Monoclinic CuAgN2O4 from first principles

This crystal was derived from NaAgN2O4 (Cm; itself made from NaNO2 by substitution) by replacing Na by Cu.

Method
Quantum ESPRESSO relaxed the cell in PBE, with GBRV 1.5 ultrasoft PBE pseudopotentials, cutoffs of 50 Ry for the orbitals and 400 Ry for the density, and Gaussian smearing of 0.02 eV. That geometry also served for r2SCAN (VASP).

Computing times, on virtual CPUs of a shared server
Method | k-points | One run
PBE (Quantum ESPRESSO) | 8×8×3 | 2.7 min on 6 CPUs
r2SCAN (VASP) | 8×8×3 | not given
One run is the wall time to compute the 8-atom cell from scratch, at fixed geometry with those k-points, plus any analysis of its bands, orbitals and charges, which differs between methods.

The cell's proportions changed by 36% as it relaxed.

Structure
data_CuAgN2O4
_symmetry_space_group_name_H-M 'Cm'
_symmetry_Int_Tables_number 8
_cell_length_a 7.902
_cell_length_b 4.454
_cell_length_c 7.671
_cell_angle_alpha 90
_cell_angle_beta 104.68
_cell_angle_gamma 90
loop_
_atom_site_label
_atom_site_fract_x
_atom_site_fract_y
_atom_site_fract_z
N1 0.9257 0 0.9537
N2 0.4218 0 0.4129
O1 0.092 0 0.9647
O2 0.3918 0 0.5658
O3 0.5818 0 0.4074
O4 0.88 0 0.0967
Cu1 0.2494 0 0.1971
Ag1 0.7464 0 0.6905

Properties
Property | Method and value
Band gap (eV) | PBE gives 1.50, r2SCAN gives 1.66
Formation energy (eV/atom) | PBE gives −0.165
Volume per atom (Å³) | PBE gives 16.32

In PBE the gap is indirect; the conduction edge is mainly O p and N p. Local-orbital PBE+D3(BJ) in the program SIESTA has no result, as it relaxes the crystal to another structure. The machine-learned potential SevenNet-l3i5+D3(BJ) has no result, as it relaxes the crystal to another structure.